Relaxed structures: Sc7NiBr12

One point defect at a time was put into Sc7NiBr12: Sc vacancy (next to 6 Br); Br vacancy (site 2 of 2). The perfect cell has 40 atoms. Its lattice was held, and the atoms relaxed.

Sc7NiBr12 (R-3), spin-polarized, relaxed in r2SCAN:
{"group": "R-3", "cell": {"a": 13.934, "c": 9.517}, "sites": [["Br", "18f", 0.023, 0.5854, 0.6597], ["Br", "18f", 0.0512, 0.179, 0.3348], ["Ni", "3a", 0, 0, 0], ["Sc", "3b", 0, 0, 0.5], ["Sc", "18f", 0.0444, 0.1605, 0.8536]]}

Sc7NiBr12 (R-3), spin-polarized, relaxed in PBEsol:
{"group": "R-3", "cell": {"a": 13.725, "c": 9.344}, "sites": [["Br", "18f", 0.0215, 0.5857, 0.6605], ["Br", "18f", 0.0513, 0.1803, 0.3374], ["Ni", "3a", 0, 0, 0], ["Sc", "3b", 0, 0, 0.5], ["Sc", "18f", 0.0453, 0.1621, 0.8515]]}

A neutral Sc vacancy (next to 6 Br) in Sc7NiBr12 (R-3), 40-atom cell, spin-polarized, relaxed in r2SCAN:
{"group": "R-3", "cell": {"a": 13.934, "c": 19.034}, "sites": [["Br", "18f", 0.0236, 0.582, 0.9182], ["Br", "18f", 0.0239, 0.5878, 0.4217], ["Br", "18f", 0.0489, 0.1737, 0.0815], ["Br", "18f", 0.0532, 0.1807, 0.5878], ["Ni", "6c", 0, 0, 0.2502], ["Sc", "3a", 0, 0, 0], ["Sc", "18f", 0.0446, 0.1631, 0.8207], ["Sc", "18f", 0.046, 0.1599, 0.3296]]}

A neutral Sc vacancy (next to 6 Br) in Sc7NiBr12 (R-3), 40-atom cell, spin-polarized, relaxed in PBEsol:
{"group": "R-3", "cell": {"a": 13.725, "c": 18.688}, "sites": [["Br", "18f", 0.0222, 0.5819, 0.9174], ["Br", "18f", 0.0229, 0.5883, 0.4213], ["Br", "18f", 0.0495, 0.1768, 0.0808], ["Br", "18f", 0.0533, 0.1817, 0.587], ["Ni", "6c", 0, 0, 0.2496], ["Sc", "3a", 0, 0, 0], ["Sc", "18f", 0.0454, 0.1647, 0.8227], ["Sc", "18f", 0.0466, 0.1614, 0.3298]]}

A neutral Br vacancy (site 2 of 2) in Sc7NiBr12 (R-3), 40-atom cell, spin-polarized, relaxed in r2SCAN:
39
Lattice="6.967 4.0224 -6.3446 -6.967 4.0224 -6.3446 0 8.0447 6.3446" pbc="T T T"
Ni 0.004 8.046 -12.674
Br 1.491 6.587 -9.438
Br -2.105 7.492 -9.436
Br 0.486 10.171 -9.435
Sc -0.136 8.182 -7.591
Br 3.222 4.977 -6.26
Br -0.478 5.81 -6.338
Br -4.234 6.788 -6.271
Br 2.226 8.603 -6.336
Br 1.003 12.337 -6.298
Sc -5.036 4.553 -4.919
Sc 5.539 5.441 -4.946
Sc -0.506 14.16 -4.923
Sc 1.471 6.605 -4.561
Sc -1.915 7.461 -4.644
Sc 0.562 9.97 -4.645
Br -1.061 11.745 -3.351
Br -2.719 5.242 -3.257
Br 3.776 7.061 -3.2
Ni 0.009 8.039 -3.228
Br -3.751 9.02 -3.184
Br 1.038 4.288 -3.099
Br 2.756 10.828 -3.113
Sc -1.438 9.448 -1.858
Sc -0.506 6.121 -1.817
Sc 1.915 8.601 -1.813
Sc 0.501 1.931 -1.388
Sc -5.542 10.668 -1.388
Sc 5.048 11.527 -1.39
Br -1.009 3.749 -0.054
Br 4.237 9.305 -0.06
Br -3.216 11.075 -0.077
Br 1.603 6.519 -0.018
Br -2.135 7.441 -0.027
Br 0.512 10.203 -0.027
Sc -0.005 8.051 1.57
Br -0.526 5.892 3.151
Br 2.132 8.663 3.153
Br -1.602 9.587 3.161

A neutral Br vacancy (site 2 of 2) in Sc7NiBr12 (R-3), 40-atom cell, spin-polarized, relaxed in PBEsol:
39
Lattice="6.8627 3.9622 -6.2293 -6.8627 3.9622 -6.2293 0 7.9244 6.2293" pbc="T T T"
Ni 0.005 7.927 -12.446
Br 1.5 6.453 -9.26
Br -2.093 7.375 -9.247
Br 0.493 10.034 -9.248
Sc -0.073 7.998 -7.549
Br 3.148 4.907 -6.161
Br -0.5 5.717 -6.239
Br -4.162 6.717 -6.169
Br 2.197 8.501 -6.244
Br 0.984 12.129 -6.194
Sc -4.94 4.502 -4.823
Sc 5.437 5.371 -4.845
Sc -0.504 13.929 -4.826
Sc 1.457 6.51 -4.499
Sc -1.907 7.349 -4.548
Sc 0.543 9.841 -4.548
Br -1.067 11.587 -3.271
Br -2.683 5.145 -3.191
Ni 0.003 7.925 -3.154
Br 1.034 4.214 -3.052
Br 3.737 6.96 -3.141
Br -3.717 8.883 -3.114
Br 2.718 10.683 -3.067
Sc -1.432 9.315 -1.771
Sc -0.496 6.012 -1.749
Sc 1.902 8.482 -1.747
Sc 0.495 1.921 -1.39
Sc -5.446 10.498 -1.392
Sc 4.96 11.35 -1.393
Br -1.007 3.713 -0.052
Br 4.16 9.15 -0.06
Br -3.147 10.909 -0.065
Br 1.594 6.404 0.011
Br -2.125 7.323 0.01
Br 0.517 10.075 0.009
Sc 0 7.93 1.545
Br -0.529 5.783 3.068
Br 2.125 8.535 3.073
Br -1.588 9.461 3.076
